Relaxed structures: In2Ga3AlAs6

One point defect at a time was put into In2Ga3AlAs6: Ga-on-As antisite (site 4 of 6); Ga-on-In antisite (site 1 of 2); Cu interstitial. The perfect cell has 36 atoms. Its lattice was held, and the atoms relaxed.

In2Ga3AlAs6 (P3m1), relaxed in PBEsol (GPAW):
{"group": "P3m1", "cell": {"a": 4.113, "c": 20.194}, "sites": [["Al", "1a", 0, 0, 0.9938], ["As", "1a", 0, 0, 0.115], ["As", "1a", 0, 0, 0.6338], ["As", "1b", "1/3", "2/3", 0.2944], ["As", "1b", "1/3", "2/3", 0.7946], ["As", "1c", "2/3", "1/3", 0.4546], ["As", "1c", "2/3", "1/3", 0.956], ["Ga", "1b", "1/3", "2/3", 0.6726], ["Ga", "1c", "2/3", "1/3", 0.333], ["Ga", "1c", "2/3", "1/3", 0.8336], ["In", "1a", 0, 0, 0.5039], ["In", "1b", "1/3", "2/3", 0.1645]]}

A neutral Ga-on-As antisite (site 4 of 6) in In2Ga3AlAs6 (P3m1), 36-atom cell, spin-polarized, relaxed in PBEsol (GPAW):
{"group": "P31m", "cell": {"a": 7.125, "c": 20.194}, "sites": [["Al", "1a", 0, 0, 0.9939], ["Al", "2b", "1/3", "2/3", 0.9937], ["As", "1a", 0, 0, 0.1152], ["As", "2b", "1/3", "2/3", 0.1152], ["As", "2b", "1/3", "2/3", 0.6343], ["As", "3c", 0, 0.3328, 0.4543], ["As", "3c", 0, 0.333, 0.9564], ["As", "3c", 0, 0.6652, 0.7947], ["As", "3c", 0, 0.6676, 0.2942], ["Ga", "1a", 0, 0, 0.6343], ["Ga", "3c", 0, 0.3315, 0.8336], ["Ga", "3c", 0, 0.3341, 0.3329], ["Ga", "3c", 0, 0.6687, 0.6716], ["In", "1a", 0, 0, 0.5051], ["In", "2b", "1/3", "2/3", 0.5043], ["In", "3c", 0, 0.6667, 0.1644]]}

A neutral Ga-on-In antisite (site 1 of 2) in In2Ga3AlAs6 (P3m1), 36-atom cell, relaxed in PBEsol (GPAW):
{"group": "P31m", "cell": {"a": 7.125, "c": 20.194}, "sites": [["Al", "3c", 0, 0.3306, 0.9961], ["As", "1a", 0, 0, 0.2875], ["As", "1a", 0, 0, 0.7956], ["As", "2b", "1/3", "2/3", 0.2938], ["As", "2b", "1/3", "2/3", 0.7951], ["As", "3c", 0, 0.3187, 0.118], ["As", "3c", 0, 0.3335, 0.6333], ["As", "3c", 0, 0.6649, 0.9576], ["As", "3c", 0, 0.6681, 0.4529], ["Ga", "1a", 0, 0, 0.1635], ["Ga", "1a", 0, 0, 0.6729], ["Ga", "2b", "1/3", "2/3", 0.6727], ["Ga", "3c", 0, 0.666, 0.8347], ["Ga", "3c", 0, 0.6692, 0.3308], ["In", "2b", "1/3", "2/3", 0.164], ["In", "3c", 0, 0.3342, 0.5029]]}

A neutral Cu interstitial in In2Ga3AlAs6 (P3m1), 36-atom cell, spin-polarized, relaxed in PBEsol (GPAW):
{"group": "P31m", "cell": {"a": 7.125, "c": 20.194}, "sites": [["Al", "3c", 0, 0.6669, 0.9896], ["As", "1a", 0, 0, 0.4539], ["As", "1a", 0, 0, 0.9489], ["As", "2b", "1/3", "2/3", 0.4534], ["As", "2b", "1/3", "2/3", 0.953], ["As", "3c", 0, 0.3326, 0.2951], ["As", "3c", 0, 0.3362, 0.7913], ["As", "3c", 0, 0.6619, 0.1118], ["As", "3c", 0, 0.6673, 0.6319], ["Cu", "1a", 0, 0, 0.0728], ["Ga", "1a", 0, 0, 0.3332], ["Ga", "1a", 0, 0, 0.8239], ["Ga", "2b", "1/3", "2/3", 0.3325], ["Ga", "2b", "1/3", "2/3", 0.8299], ["Ga", "3c", 0, 0.3344, 0.6692], ["In", "3c", 0, 0.3292, 0.1662], ["In", "3c", 0, 0.6664, 0.5024]]}
